Relaxed structures: SnSSe

Sheets with different numbers of (0001) layers were taken from layered SnSSe, stacked as in the bulk. Each sheet stands free in vacuum, and its atoms and in-plane lattice relaxed.

SnSSe (P-3m1), relaxed in PBE+D3(BJ) (VASP):
{"group": "P-3m1", "cell": {"a": 3.754, "c": 23.624}, "sites": [["S", "2d", "1/3", "2/3", 0.1921], ["S", "2d", "1/3", "2/3", 0.442], ["Se", "2d", "1/3", "2/3", 0.688], ["Se", "2d", "1/3", "2/3", 0.9381], ["Sn", "2c", 0, 0, 0.1303], ["Sn", "2c", 0, 0, 0.3803]]}

A sheet of SnSSe (P-3m1), 1 layer, relaxed in PBE+D3(BJ) (VASP):
3
Lattice="3.7446 0 0 -1.8723 3.243 0 0 0 16.0752" pbc="T T F"
Se 1.872 1.081 6.495
Sn 0 0 8.117
S 0 2.162 9.58

A sheet of SnSSe (P-3m1), 2 layers, relaxed in PBE+D3(BJ) (VASP):
6
Lattice="3.7494 0 0 -1.8747 3.2471 0 0 0 21.9793" pbc="T T F"
Se 1.875 1.082 6.489
Sn 0 0 8.108
S 0 2.165 9.57
Se 1.875 1.082 12.413
Sn 0 0 14.031
S 0 2.165 15.492

A sheet of SnSSe (P-3m1), 4 layers, relaxed in PBE+D3(BJ) (VASP):
12
Lattice="3.7521 0 0 -1.876 3.2494 0 0 0 33.7009" pbc="T T F"
Se 1.876 1.083 6.483
Sn 0 0 8.101
S 0 2.166 9.562
Se 1.876 1.083 12.4
Sn 0 0 14.015
S 0 2.166 15.472
S 1.876 1.083 18.229
Sn 0 0 19.685
Se 0 2.166 21.301
S 1.876 1.083 24.139
Sn 0 0 25.6
Se 0 2.166 27.218
